MoPb2 (P6222)

MoPb2 was modelled from MoSi2 (P6222) by replacing Si by Pb.

How was it computed?
Structure relaxed by PBEsol in the program Quantum ESPRESSO. Relaxed separately: the machine-learned potential PET-OMat-S and PBE (VASP).

Computing times, on virtual CPUs of a shared server
Method | k-points | One run
PBEsol (Quantum ESPRESSO) | 5×5×3 | 5.1 min on 2 CPUs
PBE (VASP) | 5×5×3 | not given
PET-OMat-S | n/a | under 1 s on 1 CPU
One run is the wall time to compute the 9-atom cell from scratch, at fixed geometry with those k-points, plus any analysis of its bands, orbitals and charges, which differs between methods.

Where are the atoms?
data_MoPb2
_symmetry_space_group_name_H-M 'P6222'
_symmetry_Int_Tables_number 180
_cell_length_a 5.447
_cell_length_b 5.447
_cell_length_c 7.527
_cell_angle_alpha 90
_cell_angle_beta 90
_cell_angle_gamma 120
loop_
_atom_site_label
_atom_site_fract_x
_atom_site_fract_y
_atom_site_fract_z
Pb1 0.3441 0.1721 0.1667
Mo1 0 0.5 0.1667

What is known of its stability?
At 0 K, PBE finds no imaginary vibration at the zone centre. In PBEsol it is unstable against its elements.

What does the calculation predict?
Formation energy (eV/atom): PBEsol gives 0.666, PET-OMat-S gives 0.744, PBE gives 0.717
Volume per atom (Å³): PBEsol gives 21.49, PET-OMat-S gives 22.54, PBE gives 22.58
Bulk modulus (GPa): PET-OMat-S gives 92
Highest TO phonon at Γ (cm⁻¹): PET-OMat-S gives 146, PBE gives 150

It has no band gap in PBEsol.